Fe2Te3O8 (C2/c)

The starting structure is that of Zn2Te3O8 (C2/c), with Zn replaced by Fe.

VASP relaxed the atoms and the lattice in PBE+U, with PBE PAW potentials (O, Fe_pv, Te), a 520 eV cutoff, Gaussian smearing of 0.05 eV, U = 5.3 eV on Fe d and 5×5×2 k-points along the computed cell's own vectors. r2SCAN was run once at that geometry, with no U, from the same starting spins. The spins are collinear and spin–orbit coupling is left out, so no moment has an orbital part. An atom's moment is the part within a sphere round it, so the atoms' moments needn't add up to the cell's. In a test, such moments on V to Ni lay typically 0.2 to 0.4 μB from measured ordered moments. In a test, a search of spin orders like the one below ended with antiparallel spins for three in four known antiferromagnets, and with parallel ones for seven in eight ferromagnets.

Computing times, on virtual CPUs of a shared server
Method | k-points | Work | Runs | Total CPU time
PBE+U (VASP) | 5×5×2 | 1 cell of 26 atoms, relaxed | 7 | 19 h
r2SCAN (VASP) | 5×5×2 | 1 cell of 26 atoms, fixed geometry | 1 | 7.9 h
A total includes any relaxation, mostly from another method's geometry, and further runs for band edges, spin states, other properties or references, whose cells and meshes can differ.

The PBE+U formation energy is against the pure elements, each relaxed by the same method but with no U on Fe. It includes the fitted corrections of Wang et al. (2021) that the Materials Project uses: −0.687 eV for each O and −2.256 eV for each Fe. In a test on known compounds, such values lay typically 0.05 eV per atom from measured enthalpies, and over 0.18 in one case of ten. It doesn't show whether the crystal is stable against other compounds.

Net spin moment of the 26-atom cell: PBE+U gives 0.00 μB, r2SCAN gives 0.00 μB
Formation energy: PBE+U gives −1.567 eV/atom
Volume: PBE+U gives 15.79 Å³ per atom

In PBE+U the state given has antiparallel spins that cancel, and a gap at the computed k-points. Its spins started with sizes of 5 μB on Fe. The crystal was first relaxed from a start with parallel spins, and two other patterns of signs were then tried at that geometry. The lower lay 6 meV per atom of Fe below the first state, so it was relaxed in its turn and is the one given. The first had parallel spins, with a net moment of 16.00 μB for this cell. So small a difference leaves the true order open. The relaxation kept the symmetry of the atoms and their starting spins. Any distortions of under 0.02 Å were then averaged out.

The crystal is monoclinic (C2/c). Its 26-atom cell in JSON:
{"lattice_angstrom": [[6.4127, -2.7088, 0.1325], [6.4127, 2.7088, 0.1325], [-1.7506, 0.0, 11.7787]], "species": ["O", "O", "O", "O", "O", "O", "O", "O", "O", "O", "O", "O", "O", "O", "O", "O", "Fe", "Fe", "Fe", "Fe", "Te", "Te", "Te", "Te", "Te", "Te"], "fractional": [[0.7474, 0.7231, 0.9742], [0.2769, 0.2526, 0.5258], [0.2526, 0.2769, 0.0258], [0.7231, 0.7474, 0.4742], [0.1614, 0.4521, 0.8086], [0.5479, 0.8386, 0.6914], [0.8386, 0.5479, 0.1914], [0.4521, 0.1614, 0.3086], [0.7523, 0.014, 0.8618], [0.986, 0.2477, 0.6382], [0.8582, 0.9869, 0.1469], [0.0131, 0.1418, 0.3531], [0.1418, 0.0131, 0.8531], [0.9869, 0.8582, 0.6469], [0.014, 0.7523, 0.3618], [0.2477, 0.986, 0.1382], [0.5797, 0.96, 0.1483], [0.04, 0.4203, 0.3517], [0.4203, 0.04, 0.8517], [0.96, 0.5797, 0.6483], [0.8446, 0.1554, 0.75], [0.1554, 0.8446, 0.25], [0.6785, 0.0462, 0.4424], [0.9538, 0.3215, 0.0576], [0.3215, 0.9538, 0.5576], [0.0462, 0.6785, 0.9424]]}

Spin moments in μB, in the same order of atoms:
PBE+U: 0.01 −0.01 −0.01 0.01 0.00 0.00 0.00 0.00 −0.01 0.01 0.02 −0.02 −0.02 0.02 −0.01 0.01 3.74 −3.74 −3.74 3.74 0.00 0.00 0.00 0.00 0.00 0.00
r2SCAN: 0.01 −0.01 −0.01 0.01 0.00 0.00 0.00 0.00 −0.03 0.03 0.04 −0.04 −0.04 0.04 −0.03 0.03 3.64 −3.64 −3.64 3.64 0.00 0.00 0.01 −0.01 −0.01 0.01